Relaxed structures: La2IrPt3Ga4

One point defect at a time was put into La2IrPt3Ga4: La vacancy; Ga interstitial; H interstitial. The perfect cell has 30 atoms. Its lattice was held, and the atoms relaxed.

La2IrPt3Ga4 (P-4m2), relaxed in r2SCAN:
{"group": "P-4m2", "cell": {"a": 4.298, "c": 10.432}, "sites": [["Ga", "1c", 0.5, 0.5, 0.5], ["Ga", "1d", 0, 0, 0.5], ["Ga", "2g", 0, 0.5, 0.1266], ["Ir", "1a", 0, 0, 0], ["La", "2g", 0, 0.5, 0.7511], ["Pt", "1b", 0.5, 0.5, 0], ["Pt", "2g", 0, 0.5, 0.3675]]}

La2IrPt3Ga4 (P-4m2), relaxed in PBEsol:
{"group": "P-4m2", "cell": {"a": 4.258, "c": 10.404}, "sites": [["Ga", "1c", 0.5, 0.5, 0.5], ["Ga", "1d", 0, 0, 0.5], ["Ga", "2g", 0, 0.5, 0.1279], ["Ir", "1a", 0, 0, 0], ["La", "2g", 0, 0.5, 0.7515], ["Pt", "1b", 0.5, 0.5, 0], ["Pt", "2g", 0, 0.5, 0.3668]]}

La2IrPt3Ga4 (P-4m2), relaxed in r2SCAN+rVV10:
{"group": "P-4m2", "cell": {"a": 4.279, "c": 10.4}, "sites": [["Ga", "1c", 0.5, 0.5, 0.5], ["Ga", "1d", 0, 0, 0.5], ["Ga", "2g", 0, 0.5, 0.127], ["Ir", "1a", 0, 0, 0], ["La", "2g", 0, 0.5, 0.751], ["Pt", "1b", 0.5, 0.5, 0], ["Pt", "2g", 0, 0.5, 0.3674]]}

A neutral La vacancy in La2IrPt3Ga4 (P-4m2), 30-atom cell, relaxed in r2SCAN:
29
Lattice="-4.2979 -4.2979 0 -8.5958 4.2979 0 0 0 -10.4322" pbc="T T T"
Pt -6.447 -2.149 -10.417
Ir -4.298 0 -10.419
Ga -6.499 0.045 -9.118
Ga -2.097 -0.045 -9.118
Ga -10.745 0 -9.04
La -4.29 -2.152 -7.866
La -4.306 2.152 -7.866
Pt -6.425 -0.028 -6.613
Pt -2.171 0.028 -6.613
Pt -10.745 0 -6.545
Ga -8.573 0.038 -5.264
Ga -6.491 2.123 -5.27
Ga -10.701 2.175 -5.27
Ga -8.619 4.26 -5.264
Ga -6.447 -2.149 -5.208
Ga -4.298 0 -5.21
Pt -4.281 -2.16 -3.838
Pt -8.612 -2.138 -3.838
Pt -8.596 2.149 -3.82
La -10.745 0 -2.597
La -6.45 -0.001 -2.552
La -2.146 0.001 -2.552
Ga -4.286 -2.161 -1.291
Ga -8.607 -2.136 -1.291
Ga -8.596 2.149 -1.311
Ir -12.856 -0.015 -0.008
Ir -8.634 0.015 -0.008
Pt -10.719 2.117 0
Pt -6.472 2.181 0

A neutral La vacancy in La2IrPt3Ga4 (P-4m2), 30-atom cell, relaxed in PBEsol:
29
Lattice="-4.2585 -4.2585 0 -8.517 4.2585 0 0 0 -10.4043" pbc="T T T"
Pt -6.388 -2.129 -10.388
Ir -4.258 0 -10.388
Ga -6.444 0.048 -9.082
Ga -2.073 -0.048 -9.082
Ga -10.646 0 -9
La -4.255 -2.127 -7.851
La -4.262 2.127 -7.851
Pt -6.364 -0.03 -6.602
Pt -2.153 0.03 -6.602
Pt -10.646 0 -6.531
Ga -6.426 2.102 -5.252
Ga -10.608 2.157 -5.252
Ga -6.388 -2.129 -5.188
Ga -8.493 0.031 -5.246
Ga -4.258 0 -5.193
Ga -8.541 4.227 -5.246
Pt -8.536 -2.118 -3.821
Pt -4.24 -2.14 -3.821
Pt -8.517 2.129 -3.804
La -10.646 0 -2.582
La -6.394 0 -2.538
La -2.123 0 -2.538
Ga -8.524 -2.123 -1.307
Ga -4.252 -2.136 -1.307
Ga -8.517 2.129 -1.323
Ir -12.735 -0.011 -0.016
Ir -8.558 0.011 -0.016
Pt -10.625 2.095 -0.007
Pt -6.409 2.163 -0.007

A neutral La vacancy in La2IrPt3Ga4 (P-4m2), 30-atom cell, relaxed in r2SCAN+rVV10:
29
Lattice="-4.2794 -4.2794 0 -8.5588 4.2794 0 0 0 -10.4002" pbc="T T T"
Pt -6.419 -2.14 -10.386
Ir -4.279 0 -10.389
Ga -6.471 0.045 -9.085
Ga -2.088 -0.045 -9.085
Ga -10.698 0 -9.008
La -4.27 -2.143 -7.842
La -4.288 2.143 -7.842
Pt -6.399 -0.025 -6.595
Pt -2.16 0.025 -6.595
Pt -10.698 0 -6.528
Ga -6.466 2.115 -5.254
Ga -10.652 2.165 -5.254
Ga -6.419 -2.14 -5.193
Ga -8.537 0.04 -5.248
Ga -4.279 0 -5.195
Ga -8.581 4.239 -5.248
Pt -4.261 -2.153 -3.828
Pt -8.578 -2.127 -3.828
Pt -8.559 2.14 -3.803
La -10.698 0 -2.586
La -6.421 -0.001 -2.546
La -2.138 0.001 -2.546
Ga -4.268 -2.153 -1.293
Ga -8.57 -2.126 -1.293
Ga -8.559 2.14 -1.311
Ir -12.801 -0.016 -0.006
Ir -8.596 0.016 -0.006
Pt -10.673 2.109 0.001
Pt -6.444 2.171 0.001

A neutral Ga interstitial in La2IrPt3Ga4 (P-4m2), 30-atom cell, relaxed in r2SCAN:
31
Lattice="-4.2979 -4.2979 0 -8.5958 4.2979 0 0 0 -10.4322" pbc="T T T"
Ir -4.175 -0.072 -10.39
Pt -6.436 -2.254 -10.309
Pt -2.172 -2.114 -10.273
Ir -8.65 0.01 -10.342
Pt -6.272 2.102 -10.281
Ga -4.518 -4.08 -10.225
Ga -6.379 -0.083 -9.169
Ga -10.819 -0.02 -9.045
Ga -2.284 -0.024 -8.802
La -8.604 2.135 -7.843
La -8.622 -2.135 -7.748
La -4.307 -2.191 -7.627
Pt -6.506 0.018 -6.715
Pt -10.729 -0.073 -6.522
Pt -2.143 0.022 -6.329
Ga -4.463 0.049 -5.253
Ga -6.529 -2.018 -5.173
Ga -8.532 0.015 -5.218
Ga -10.654 2.066 -5.183
Ga -6.448 2.073 -5.188
Ga -8.532 4.238 -5.068
Pt -4.318 -2.096 -3.942
Pt -4.346 2.169 -3.791
Pt -8.516 2.061 -3.745
La -2.534 0.024 -2.751
La -10.283 0.024 -2.496
La -6.465 0.034 -2.472
Ir -12.871 0 -2.295
Ga -4.334 -2.04 -1.347
Ga -4.219 2.105 -1.223
Ga -8.491 2.202 -1.016

A neutral Ga interstitial in La2IrPt3Ga4 (P-4m2), 30-atom cell, relaxed in PBEsol:
31
Lattice="-4.2585 -4.2585 0 -8.517 4.2585 0 0 0 -10.4043" pbc="T T T"
Ir -4.13 -0.058 -10.354
Pt -6.384 -2.234 -10.281
Pt -2.148 -2.081 -10.256
Ir -8.565 -0.006 -10.308
Pt -6.196 2.082 -10.258
Ga -4.488 -4.051 -10.195
Ga -6.313 -0.084 -9.128
Ga -10.731 -0.015 -9.024
Ga -2.266 -0.02 -8.749
La -8.524 2.104 -7.836
La -8.547 -2.108 -7.723
La -4.27 -2.17 -7.603
Pt -6.456 0.022 -6.699
Pt -10.632 -0.068 -6.53
Pt -2.123 0.018 -6.304
Ga -6.47 -1.998 -5.161
Ga -8.468 0.019 -5.198
Ga -4.424 0.049 -5.241
Ga -10.551 2.039 -5.161
Ga -6.4 2.064 -5.179
Ga -8.447 4.187 -5.063
Pt -4.279 -2.085 -3.927
Pt -4.314 2.15 -3.782
Pt -8.433 2.041 -3.707
La -2.518 0.015 -2.758
La -10.179 0.027 -2.472
La -6.402 0.034 -2.469
Ir -12.753 0.008 -2.286
Ga -4.303 -2.004 -1.348
Ga -4.17 2.083 -1.256
Ga -8.396 2.169 -1.023

A neutral Ga interstitial in La2IrPt3Ga4 (P-4m2), 30-atom cell, relaxed in r2SCAN+rVV10:
31
Lattice="-4.2794 -4.2794 0 -8.5588 4.2794 0 0 0 -10.4002" pbc="T T T"
Ir -4.154 -0.07 -10.354
Pt -6.409 -2.244 -10.279
Ir -8.608 0.006 -10.307
Pt -6.243 2.091 -10.252
Ga -4.502 -4.062 -10.192
Pt -2.162 -2.101 -10.248
Ga -6.348 -0.084 -9.136
Ga -10.779 -0.019 -9.021
Ga -2.272 -0.023 -8.766
La -8.568 2.125 -7.821
La -8.584 -2.124 -7.725
La -4.288 -2.18 -7.601
Pt -6.482 0.02 -6.696
Pt -10.682 -0.074 -6.51
Pt -2.133 0.02 -6.303
Ga -6.503 -2.006 -5.157
Ga -8.499 0.016 -5.2
Ga -4.447 0.051 -5.239
Ga -10.603 2.052 -5.165
Ga -6.424 2.066 -5.172
Ga -8.49 4.215 -5.055
Pt -4.299 -2.089 -3.933
Pt -4.331 2.16 -3.778
Pt -8.477 2.051 -3.725
La -2.526 0.021 -2.747
La -10.237 0.026 -2.482
La -6.437 0.032 -2.465
Ir -12.817 0.003 -2.289
Ga -4.317 -2.027 -1.345
Ga -4.199 2.094 -1.228
Ga -8.451 2.192 -1.013

A neutral H interstitial in La2IrPt3Ga4 (P-4m2), 30-atom cell, relaxed in r2SCAN:
31
Lattice="-4.2979 -4.2979 0 -8.5958 4.2979 0 0 0 -10.4322" pbc="T T T"
Ga -6.447 0 -9.194
Ga -10.709 0.012 -9.145
Ga -2.185 -0.012 -9.145
H 0 0 -8.82
La -4.298 2.149 -7.92
La -4.312 -2.105 -7.849
La -8.582 2.105 -7.849
Pt -6.447 0 -6.68
Pt -10.709 -0.013 -6.625
Pt -2.185 0.013 -6.625
Ga -6.479 -2.131 -5.265
Ga -2.149 -2.149 -5.272
Ga -8.567 -0.041 -5.258
Ga -4.327 0.041 -5.258
Ga 0 0 -5.288
Ga -6.415 2.131 -5.265
Pt -4.312 -2.127 -3.932
Pt -8.582 2.127 -3.932
Pt -4.298 2.149 -3.839
La -10.763 -0.004 -2.654
La -2.131 0.004 -2.654
La -6.447 0 -2.614
Ga -4.284 -2.196 -1.417
Ga -8.61 2.196 -1.417
Ga -4.298 2.149 -1.339
Pt -6.431 -2.16 -0.055
Pt -2.149 -2.149 -0.057
Ir -8.596 0.035 -0.076
Ir -4.298 -0.035 -0.076
Pt -6.462 2.16 -0.055
Ir 0 0 -0.044

A neutral H interstitial in La2IrPt3Ga4 (P-4m2), 30-atom cell, relaxed in PBEsol:
31
Lattice="-4.2585 -4.2585 0 -8.517 4.2585 0 0 0 -10.4043" pbc="T T T"
Ga -6.388 0 -9.158
Ga -10.617 0.012 -9.108
Ga -2.158 -0.012 -9.108
H 0 0 -8.776
La -4.259 2.129 -7.908
La -4.272 -2.081 -7.831
La -8.503 2.081 -7.831
Pt -6.388 0 -6.67
Pt -10.612 -0.011 -6.615
Pt -2.163 0.011 -6.615
Ga -6.421 -2.112 -5.254
Ga -2.129 -2.129 -5.256
Ga 0 0 -5.274
Ga -6.355 2.112 -5.254
Ga -8.49 -0.041 -5.245
Ga -4.285 0.041 -5.245
Pt -4.275 -2.107 -3.915
Pt -8.501 2.107 -3.915
Pt -4.259 2.129 -3.819
La -10.661 -0.004 -2.644
La -6.388 0 -2.602
La -2.114 0.004 -2.644
Ga -4.243 -2.176 -1.428
Ga -8.532 2.176 -1.428
Ga -4.259 2.129 -1.343
Pt -6.369 -2.141 -0.057
Pt -2.129 -2.129 -0.06
Ir -8.519 0.037 -0.075
Ir -4.256 -0.037 -0.075
Pt -6.406 2.141 -0.057
Ir 0 0 -0.046

A neutral H interstitial in La2IrPt3Ga4 (P-4m2), 30-atom cell, relaxed in r2SCAN+rVV10:
31
Lattice="-4.2794 -4.2794 0 -8.5588 4.2794 0 0 0 -10.4002" pbc="T T T"
Ga -6.419 0 -9.164
Ga -10.666 0.014 -9.112
Ga -2.172 -0.014 -9.112
H 0 0 -8.788
La -4.279 2.14 -7.899
La -4.294 -2.094 -7.823
La -8.544 2.094 -7.823
Pt -6.419 0 -6.664
Pt -10.662 -0.013 -6.604
Pt -2.176 0.013 -6.604
Ga -2.14 -2.14 -5.255
Ga 0 0 -5.271
Ga -6.454 -2.12 -5.25
Ga -8.528 -0.044 -5.242
Ga -4.31 0.044 -5.242
Ga -6.385 2.12 -5.25
Pt -4.295 -2.116 -3.92
Pt -8.543 2.116 -3.92
Pt -4.279 2.14 -3.821
La -10.716 -0.004 -2.648
La -6.419 0 -2.605
La -2.123 0.004 -2.648
Ga -4.264 -2.187 -1.419
Ga -8.574 2.187 -1.419
Ga -4.279 2.14 -1.335
Pt -6.402 -2.152 -0.055
Pt -2.14 -2.14 -0.057
Ir -8.561 0.036 -0.075
Ir -4.278 -0.036 -0.075
Pt -6.436 2.152 -0.055
Ir 0 0 -0.046
